Tetragonal NaAlSiS4 from first principles

NaAlSiS4 was modelled from AgAlSiS4 (I-4) by replacing Ag by Na.

We optimised the atoms and lattice with plane-wave HSE06 in VASP, keeping the symmetry. We then ran RPA@r2SCAN (VASP) on the result. For comparison we relaxed it with r2SCAN (VASP) and the machine-learned potential PET-OMAD-S.

Computing times, on virtual CPUs of a shared Intel Xeon server
Method | k-points | One run
HSE06 (VASP) | 3×3×3 | not given
r2SCAN (VASP) | 6×6×6 | not given
TPSS (Quantum ESPRESSO) | 6×6×6 | 6 min on 8 CPUs
MS0 (VASP) | 6×6×6 | not given
DD-RSH-CAM (VASP) | 4×4×4 | not given
RPA@r2SCAN (VASP) | n/a | not given
HSE06+BSE (VASP) | 6×6×6 | not given
PET-OMAD-S | n/a | under 1 s on 1 CPU
One run is the wall time to compute the 7-atom cell from scratch, at fixed geometry with those k-points, plus any analysis of its bands, orbitals and charges, which differs between methods. One run of DD-RSH-CAM (VASP) leaves out the run for its permittivity. Semilocal runs correct the energies, forces and stresses of HSE06 (VASP) for a coarse k-mesh, and a single run's time leaves them out. The time of a method with +BSE in its name includes its semilocal bands and screening, but not the run whose gap it borrows. The RPA's time for a cell covers about twenty starts of its program, on the primitive cell and several k-meshes, which count as one run.

The formation energy's elemental references include the S8 molecule. The RPA's numerical error is about 5 meV per atom in a crystal with a clear gap and 15 in one without, or at times three times that, so it doesn't resolve smaller differences. The HSE06 k-mesh is coarse, which can put its gap about 0.05 eV off.

Property | HSE06 | r2SCAN | RPA@r2SCAN | PET-OMAD-S
Band gap (eV) | 5.16 | 4.47 | n/a | n/a
Formation energy (eV/atom) | −1.075 | −1.150 | −1.265 | −0.984
Volume per atom (Å³) | 23.69 | 23.48 | n/a | 23.27
Bulk modulus (GPa) | n/a | n/a | n/a | 28

In HSE06 the gap is nearly direct. Excitons were added by the Bethe-Salpeter equation (HSE06+BSE, in VASP), on PBEsol bands moved rigidly to the gap of HSE06. In tests, such excitons' binding energies lay up to 35% above those of published calculations. The ions are held still. In a polar crystal their screening weakens the real binding, at times severalfold if it is well under 1 eV. The equation's k-mesh and limited bands can put its refractive index 5% off, or 10% near the absorption edge. HSE06's gap is often 1 to 3 eV too narrow in a wide-gap crystal, and about 1 eV in a thin film, which puts the excitons too low by as much, and an index up to 15% too high. In HSE06+BSE, the lowest direct exciton's binding energy is 0.81 eV, the lowest bright exciton's energy is 4.36 eV and the mean refractive index at 589 nm is 2.27. The binding energy counts from the smallest direct gap, and that exciton is bright.

At 0 K, PET-OMAD-S finds a vibration that is very soft or unstable.

The crystal is tetragonal (I-4). Its primitive cell in extended XYZ format, in Å:
7
Lattice="-3.07 3.07 4.3991 3.07 -3.07 4.3991 3.07 3.07 -4.3991" pbc="T T T"
Al 0 0 4.399
Si 3.07 0 2.2
S 1.563 -1.114 3.207
S 1.956 1.507 1.192
S 1.507 4.184 -1.192
S 1.114 1.563 5.591
Na 0 0 0

Na has 4 S at 2.74 Å; Al has 4 S at 2.26 Å; Si has 4 S at 2.13 Å.